Relaxed structures: YAu2In

In YAu2In, every Y atom was replaced by Ca or Lu. Each began in the structure of YAu2In, and the atoms and the lattice relaxed within its symmetry.

YAu2In (Fm-3m), relaxed in PBE (VASP):
{"group": "Fm-3m", "cell": {"a": 7.003}, "sites": [["Au", "8c", 0.25, 0.25, 0.25], ["In", "4b", 0, 0, 0.5], ["Y", "4a", 0, 0, 0]]}

YAu2In (Fm-3m), relaxed in AM05 (Quantum ESPRESSO):
{"group": "Fm-3m", "cell": {"a": 6.89}, "sites": [["Au", "8c", 0.25, 0.25, 0.25], ["In", "4b", 0, 0, 0.5], ["Y", "4a", 0, 0, 0]]}

CaAu2In (Fm-3m), relaxed in PBE (VASP):
{"group": "Fm-3m", "cell": {"a": 7.063}, "sites": [["Au", "8c", 0.25, 0.25, 0.25], ["Ca", "4a", 0, 0, 0], ["In", "4b", 0, 0, 0.5]]}

CaAu2In (Fm-3m), relaxed in AM05 (Quantum ESPRESSO):
{"group": "Fm-3m", "cell": {"a": 6.915}, "sites": [["Au", "8c", 0.25, 0.25, 0.25], ["Ca", "4a", 0, 0, 0], ["In", "4b", 0, 0, 0.5]]}

LuAu2In (Fm-3m), relaxed in PBE (VASP):
{"group": "Fm-3m", "cell": {"a": 6.934}, "sites": [["Au", "8c", 0.25, 0.25, 0.25], ["In", "4b", 0, 0, 0.5], ["Lu", "4a", 0, 0, 0]]}

CaAu2In (Fm-3m), held on the lattice of YAu2In, relaxed in PBE (VASP):
{"group": "Fm-3m", "cell": {"a": 7.003}, "sites": [["Au", "8c", 0.25, 0.25, 0.25], ["Ca", "4a", 0, 0, 0], ["In", "4b", 0, 0, 0.5]]}

CaAu2In (Fm-3m), held on the lattice of YAu2In, relaxed in r2SCAN (GPAW):
{"group": "Fm-3m", "cell": {"a": 6.952}, "sites": [["Au", "8c", 0.25, 0.25, 0.25], ["Ca", "4a", 0, 0, 0], ["In", "4b", 0, 0, 0.5]]}
